Computed properties of La3Ti2ScO9 (P4/mmm)

This crystal was derived from La3Ti2FeO9 (P4/mmm; itself made from LaTiO3 by substitution) by replacing Fe by Sc.

Method
We optimised the atoms and lattice with plane-wave PBEsol in our DFT code, keeping the symmetry. For comparison we relaxed it with the machine-learned potential MACE-MPA-0.

Computing times, on virtual CPUs of a shared Intel Xeon (Granite Rapids) server
Method | k-points | One run
PBEsol (our DFT code) | 8×8×3 | 58 s on 1 CPU
r2SCAN (our DFT code) | 8×8×3 | 82 s on 1 CPU
HSE06 (our DFT code) | 4×4×2 | 8.9 min on 1 CPU
MACE-MPA-0 | n/a | under 1 s on 1 CPU
One run is the wall time to compute the 15-atom cell from scratch, at fixed geometry with those k-points, plus any analysis of its bands, orbitals and charges, which differs between methods.

A machine-learned potential finds that this structure, once disturbed, distorts and gains at least 37 meV per atom. The density of states is a broadened average over interpolated bands, and can be 20% or more from the value at the Fermi level itself.

Structure
{"space_group": "P4/mmm (No. 123)", "abc_angstrom": [3.943, 3.943, 11.851], "angles": [90, 90, 90], "sites": [["O", "2e", 0, 0.5, 0.5], ["O", "2h", 0.5, 0.5, 0.3276], ["O", "4i", 0, 0.5, 0.164], ["O", "1c", 0.5, 0.5, 0], ["Ti", "2h", 0.5, 0.5, 0.1632], ["Sc", "1d", 0.5, 0.5, 0.5], ["La", "2g", 0, 0, 0.3323], ["La", "1a", 0, 0, 0]]}

Stability
At 0 K, MACE-MPA-0 finds it unstable, with imaginary vibration at the zone centre (down to 104i cm⁻¹).

Properties
Method | Formation energy (eV/atom) | Volume per atom (Å³) | Density of states within 0.4 eV of E_F (states/eV per atom)
PBEsol | −3.328 | 12.29 | 0.42
MACE-MPA-0 | n/a | 12.71 | n/a

It has no band gap in PBEsol, and the states at the Fermi level are mainly Ti d and La d. In Quantum ESPRESSO, PBEsol gives a density of states within 0.4 eV of E_F of 0.35 states/eV per atom.